Relaxed structures: Sc2CH2

Biaxial strain was applied to Sc2CH2 in the (0001) plane. Positive strain is tensile. Indices refer to the conventional cell of the ordered crystal (P-3m1). The atoms and the rest of the lattice relaxed, so that the only stress is the imposed one.

Sc2CH2 (P-3m1), relaxed in r2SCAN (our DFT code):
{"group": "P-3m1", "cell": {"a": 3.364, "c": 5.499}, "sites": [["C", "1a", 0, 0, 0], ["H", "2d", "1/3", "2/3", 0.6109], ["Sc", "2d", "1/3", "2/3", 0.2248]]}

Sc2CH2 (P-3m1), relaxed in PBEsol (our DFT code):
{"group": "P-3m1", "cell": {"a": 3.335, "c": 5.444}, "sites": [["C", "1a", 0, 0, 0], ["H", "2d", "1/3", "2/3", 0.6117], ["Sc", "2d", "1/3", "2/3", 0.2259]]}

Sc2CH2 (P-3m1), relaxed in WC (GPAW):
{"group": "P-3m1", "cell": {"a": 3.333, "c": 5.436}, "sites": [["C", "1a", 0, 0, 0], ["H", "2d", "1/3", "2/3", 0.6117], ["Sc", "2d", "1/3", "2/3", 0.2263]]}

Sc2CH2 (P-3m1), relaxed in rMS-RPBEl (VASP):
{"group": "P-3m1", "cell": {"a": 3.394, "c": 5.549}, "sites": [["C", "1a", 0, 0, 0], ["H", "2d", "1/3", "2/3", 0.6119], ["Sc", "2d", "1/3", "2/3", 0.2246]]}

Sc2CH2 (P-3m1), relaxed in r2SCAN+rVV10 (our DFT code):
{"group": "P-3m1", "cell": {"a": 3.358, "c": 5.483}, "sites": [["C", "1a", 0, 0, 0], ["H", "2d", "1/3", "2/3", 0.611], ["Sc", "2d", "1/3", "2/3", 0.2253]]}

Sc2CH2 (P-3m1), relaxed in HSE06 (our DFT code):
{"group": "P-3m1", "cell": {"a": 3.358, "c": 5.498}, "sites": [["C", "1a", 0, 0, 0], ["H", "2d", "1/3", "2/3", 0.6103], ["Sc", "2d", "1/3", "2/3", 0.2236]]}

Sc2CH2 (P-3m1), relaxed in AM05 (SIESTA):
{"group": "P-3m1", "cell": {"a": 3.339, "c": 5.462}, "sites": [["C", "1a", 0, 0, 0], ["H", "2d", "1/3", "2/3", 0.6113], ["Sc", "2d", "1/3", "2/3", 0.2257]]}

Sc2CH2 (P-3m1), -0.5% biaxial strain in the (0001) plane, relaxed in r2SCAN (our DFT code):
{"group": "P-3m1", "cell": {"a": 3.347, "c": 5.515}, "sites": [["C", "1a", 0, 0, 0], ["H", "2d", "1/3", "2/3", 0.6105], ["Sc", "2d", "1/3", "2/3", 0.2247]]}

Sc2CH2 (P-3m1), -0.5% biaxial strain in the (0001) plane, relaxed in PBEsol (our DFT code):
{"group": "P-3m1", "cell": {"a": 3.318, "c": 5.461}, "sites": [["C", "1a", 0, 0, 0], ["H", "2d", "1/3", "2/3", 0.6111], ["Sc", "2d", "1/3", "2/3", 0.2259]]}

Sc2CH2 (P-3m1), -0.5% biaxial strain in the (0001) plane, relaxed in WC (GPAW):
{"group": "P-3m1", "cell": {"a": 3.316, "c": 5.452}, "sites": [["C", "1a", 0, 0, 0], ["H", "2d", "1/3", "2/3", 0.6111], ["Sc", "2d", "1/3", "2/3", 0.2263]]}

Sc2CH2 (P-3m1), -0.5% biaxial strain in the (0001) plane, relaxed in rMS-RPBEl (VASP):
{"group": "P-3m1", "cell": {"a": 3.377, "c": 5.566}, "sites": [["C", "1a", 0, 0, 0], ["H", "2d", "1/3", "2/3", 0.6116], ["Sc", "2d", "1/3", "2/3", 0.2245]]}

Sc2CH2 (P-3m1), -0.5% biaxial strain in the (0001) plane, relaxed in r2SCAN+rVV10 (our DFT code):
{"group": "P-3m1", "cell": {"a": 3.341, "c": 5.499}, "sites": [["C", "1a", 0, 0, 0], ["H", "2d", "1/3", "2/3", 0.6105], ["Sc", "2d", "1/3", "2/3", 0.2252]]}

Sc2CH2 (P-3m1), -0.5% biaxial strain in the (0001) plane, relaxed in HSE06 (our DFT code):
{"group": "P-3m1", "cell": {"a": 3.341, "c": 5.514}, "sites": [["C", "1a", 0, 0, 0], ["H", "2d", "1/3", "2/3", 0.61], ["Sc", "2d", "1/3", "2/3", 0.2235]]}

Sc2CH2 (P-3m1), +0.5% biaxial strain in the (0001) plane, relaxed in r2SCAN (our DFT code):
{"group": "P-3m1", "cell": {"a": 3.381, "c": 5.484}, "sites": [["C", "1a", 0, 0, 0], ["H", "2d", "1/3", "2/3", 0.6113], ["Sc", "2d", "1/3", "2/3", 0.2249]]}

Sc2CH2 (P-3m1), +0.5% biaxial strain in the (0001) plane, relaxed in PBEsol (our DFT code):
{"group": "P-3m1", "cell": {"a": 3.352, "c": 5.429}, "sites": [["C", "1a", 0, 0, 0], ["H", "2d", "1/3", "2/3", 0.6123], ["Sc", "2d", "1/3", "2/3", 0.226]]}

Sc2CH2 (P-3m1), +0.5% biaxial strain in the (0001) plane, relaxed in WC (GPAW):
{"group": "P-3m1", "cell": {"a": 3.35, "c": 5.42}, "sites": [["C", "1a", 0, 0, 0], ["H", "2d", "1/3", "2/3", 0.6124], ["Sc", "2d", "1/3", "2/3", 0.2264]]}

Sc2CH2 (P-3m1), +0.5% biaxial strain in the (0001) plane, relaxed in rMS-RPBEl (VASP):
{"group": "P-3m1", "cell": {"a": 3.411, "c": 5.533}, "sites": [["C", "1a", 0, 0, 0], ["H", "2d", "1/3", "2/3", 0.6123], ["Sc", "2d", "1/3", "2/3", 0.2247]]}

Sc2CH2 (P-3m1), +0.5% biaxial strain in the (0001) plane, relaxed in r2SCAN+rVV10 (our DFT code):
{"group": "P-3m1", "cell": {"a": 3.375, "c": 5.468}, "sites": [["C", "1a", 0, 0, 0], ["H", "2d", "1/3", "2/3", 0.6114], ["Sc", "2d", "1/3", "2/3", 0.2253]]}

Sc2CH2 (P-3m1), +0.5% biaxial strain in the (0001) plane, relaxed in HSE06 (our DFT code):
{"group": "P-3m1", "cell": {"a": 3.375, "c": 5.483}, "sites": [["C", "1a", 0, 0, 0], ["H", "2d", "1/3", "2/3", 0.6107], ["Sc", "2d", "1/3", "2/3", 0.2236]]}

Sc2CH2 (P-3m1), +1% biaxial strain in the (0001) plane, relaxed in r2SCAN (our DFT code):
{"group": "P-3m1", "cell": {"a": 3.397, "c": 5.468}, "sites": [["C", "1a", 0, 0, 0], ["H", "2d", "1/3", "2/3", 0.6116], ["Sc", "2d", "1/3", "2/3", 0.2249]]}

Sc2CH2 (P-3m1), +1% biaxial strain in the (0001) plane, relaxed in PBEsol (our DFT code):
{"group": "P-3m1", "cell": {"a": 3.368, "c": 5.413}, "sites": [["C", "1a", 0, 0, 0], ["H", "2d", "1/3", "2/3", 0.613], ["Sc", "2d", "1/3", "2/3", 0.226]]}

Sc2CH2 (P-3m1), +1% biaxial strain in the (0001) plane, relaxed in WC (GPAW):
{"group": "P-3m1", "cell": {"a": 3.366, "c": 5.405}, "sites": [["C", "1a", 0, 0, 0], ["H", "2d", "1/3", "2/3", 0.613], ["Sc", "2d", "1/3", "2/3", 0.2264]]}

Sc2CH2 (P-3m1), +1% biaxial strain in the (0001) plane, relaxed in rMS-RPBEl (VASP):
{"group": "P-3m1", "cell": {"a": 3.428, "c": 5.517}, "sites": [["C", "1a", 0, 0, 0], ["H", "2d", "1/3", "2/3", 0.6127], ["Sc", "2d", "1/3", "2/3", 0.2248]]}

Sc2CH2 (P-3m1), +1% biaxial strain in the (0001) plane, relaxed in r2SCAN+rVV10 (our DFT code):
{"group": "P-3m1", "cell": {"a": 3.391, "c": 5.453}, "sites": [["C", "1a", 0, 0, 0], ["H", "2d", "1/3", "2/3", 0.6118], ["Sc", "2d", "1/3", "2/3", 0.2254]]}

Sc2CH2 (P-3m1), +1% biaxial strain in the (0001) plane, relaxed in HSE06 (our DFT code):
{"group": "P-3m1", "cell": {"a": 3.392, "c": 5.468}, "sites": [["C", "1a", 0, 0, 0], ["H", "2d", "1/3", "2/3", 0.611], ["Sc", "2d", "1/3", "2/3", 0.2237]]}

Sc2CH2 (P-3m1), +1% biaxial strain in the (0001) plane, relaxed in AM05 (SIESTA):
{"group": "P-3m1", "cell": {"a": 3.372, "c": 5.431}, "sites": [["C", "1a", 0, 0, 0], ["H", "2d", "1/3", "2/3", 0.6125], ["Sc", "2d", "1/3", "2/3", 0.2258]]}

Sc2CH2 (P-3m1), +1% biaxial strain in the (0001) plane, other dimensions held, relaxed in r2SCAN (our DFT code):
{"group": "P-3m1", "cell": {"a": 3.397, "c": 5.499}, "sites": [["C", "1a", 0, 0, 0], ["H", "2d", "1/3", "2/3", 0.6114], ["Sc", "2d", "1/3", "2/3", 0.2244]]}

Sc2CH2 (P-3m1), +1% biaxial strain in the (0001) plane, other dimensions held, relaxed in PBEsol (our DFT code):
{"group": "P-3m1", "cell": {"a": 3.368, "c": 5.445}, "sites": [["C", "1a", 0, 0, 0], ["H", "2d", "1/3", "2/3", 0.6125], ["Sc", "2d", "1/3", "2/3", 0.2254]]}

Sc2CH2 (P-3m1), +1% biaxial strain in the (0001) plane, other dimensions held, relaxed in WC (GPAW):
{"group": "P-3m1", "cell": {"a": 3.366, "c": 5.436}, "sites": [["C", "1a", 0, 0, 0], ["H", "2d", "1/3", "2/3", 0.6125], ["Sc", "2d", "1/3", "2/3", 0.2258]]}

Sc2CH2 (P-3m1), +1% biaxial strain in the (0001) plane, other dimensions held, relaxed in rMS-RPBEl (VASP):
{"group": "P-3m1", "cell": {"a": 3.428, "c": 5.548}, "sites": [["C", "1a", 0, 0, 0], ["H", "2d", "1/3", "2/3", 0.6124], ["Sc", "2d", "1/3", "2/3", 0.2241]]}

Sc2CH2 (P-3m1), +1% biaxial strain in the (0001) plane, other dimensions held, relaxed in r2SCAN+rVV10 (our DFT code):
{"group": "P-3m1", "cell": {"a": 3.391, "c": 5.483}, "sites": [["C", "1a", 0, 0, 0], ["H", "2d", "1/3", "2/3", 0.6115], ["Sc", "2d", "1/3", "2/3", 0.2248]]}

Sc2CH2 (P-3m1), +1% biaxial strain in the (0001) plane, other dimensions held, relaxed in HSE06 (our DFT code):
{"group": "P-3m1", "cell": {"a": 3.392, "c": 5.498}, "sites": [["C", "1a", 0, 0, 0], ["H", "2d", "1/3", "2/3", 0.6108], ["Sc", "2d", "1/3", "2/3", 0.2231]]}
